Computed properties of Ba2SrZn2Ga2 (R-3m)

The starting structure is a calculated one from the Alexandria database (agm004551417).

Our DFT code relaxed the cell in r2SCAN, with our DFT code's soft PAW datasets, plane waves to 500 eV, Gaussian smearing of 0.1 eV. That geometry also served for the hybrid HSE06 (our DFT code). A copy was also relaxed with PBEsol (our DFT code) and the machine-learned potential PET-OMat-S.

Computing times, on virtual CPUs of a shared AMD EPYC server
Method | k-points | One run
r2SCAN (our DFT code) | 10×10×10 | 2.9 min on 1 CPU
r2SCAN (VASP) | 10×10×10 | not given
PBEsol (our DFT code) | 10×10×10 | 1.8 min on 1 CPU
HSE06 (our DFT code) | 10×10×10 | 1.7 min on 16 CPUs
HISS (our DFT code) | 10×10×10 | 98 s on 16 CPUs
PET-OMat-S | n/a | under 1 s on 1 CPU
One run is the wall time to compute the 7-atom cell from scratch, at fixed geometry with those k-points, plus any analysis of its bands, orbitals and charges, which differs between methods.

HSE06 tends to make a metal's bands too wide and its moments too large, so a GGA is often nearer to measurement. The density of states is a broadened average over interpolated bands, and can be 20% or more from the value at the Fermi level itself.

The crystal is trigonal (R-3m). Its primitive cell in JSON:
{"lattice_angstrom": [[-4.5111, 0.0, 0.0], [2.2555, -3.9067, 0.0], [2.2555, 1.3022, 13.4681]], "species": ["Zn", "Zn", "Ga", "Ga", "Sr", "Ba", "Ba"], "fractional": [[0.7741, 0.3871, 0.1612], [0.2259, 0.6129, 0.8388], [0.554, 0.277, 0.831], [0.446, 0.723, 0.169], [0.0, 0.0, 0.0], [0.2201, 0.1101, 0.3302], [0.7799, 0.8899, 0.6698]]}

Property | Method and value
Formation energy (eV/atom) | r2SCAN gives −0.369, PBEsol gives −0.310, PET-OMat-S gives −0.304
Volume per atom (Å³) | r2SCAN gives 33.91, PBEsol gives 32.08, PET-OMat-S gives 34.39
Bulk modulus (GPa) | PBEsol gives 18
Density of states at E_F (states/eV per atom) | r2SCAN gives 0.75, HSE06 gives 0.60, PBEsol gives 0.87
Shear modulus (GPa) | PBEsol gives 9
Debye temperature from elasticity (K) | PBEsol gives 145
Highest phonon at Γ (cm⁻¹) | PBEsol gives 170, PET-OMat-S gives 155

It has no band gap in r2SCAN. It has none in HSE06 or HISS either.

At 0 K, PBEsol finds no imaginary vibration at the zone centre, though PET-OMat-S finds almost no stiffness against one strain.